Computed properties of WMo2ReS8 (P3m1)

The starting structure is that of MoS2 (P6_3/mmc), with 1/4 of the Mo replaced by W and 1/4 of the Mo replaced by Re in one ordered arrangement.

Method
The geometry is from PBE+D3(BJ) (GPAW, 500 eV cutoff) under symmetry constraints.

Computing times, on virtual CPUs of a shared server
Method | k-points | One run
PBE+D3(BJ) (GPAW) | 13×13×2 | 6.4 min on 8 CPUs
One run is the wall time to compute the 12-atom cell from scratch, at fixed geometry with those k-points, plus any analysis of its bands, orbitals and charges, which differs between methods.

A machine-learned potential finds that this structure, once disturbed, distorts and gains at least 12 meV per atom. The density of states is a broadened average over interpolated bands, and can be 20% or more from the value at the Fermi level itself. The formation energy's elemental references include the S8 molecule. The spins were started parallel, and another order may lie lower.

Properties
Formation energy (eV/atom): PBE+D3(BJ) gives −0.847
Spin moment per atom (μB): PBE+D3(BJ) gives 0.02
Volume per atom (Å³): PBE+D3(BJ) gives 17.18
Density of states within 0.4 eV of E_F (states/eV per atom): PBE+D3(BJ) gives 0.26

It has no band gap in PBE+D3(BJ), and the states at the Fermi level are mainly Re d.

Structure
The crystal is trigonal, P3m1 (No. 156), with a = 3.148 Å, c = 24.014 Å. Its sites are S 1b (1/3, 2/3, 0.3092), 1a (0, 0, 0.1887), 1b (1/3, 2/3, 0.4397), 1a (0, 0, 0.0581), 1b (1/3, 2/3, 0.8110), 1a (0, 0, 0.6921), 1b (1/3, 2/3, 0.9407), 1a (0, 0, 0.5606); Mo 1b (1/3, 2/3, 0.1234), 1a (0, 0, 0.3745); W 1b (1/3, 2/3, 0.6263); Re 1a (0, 0, 0.8757).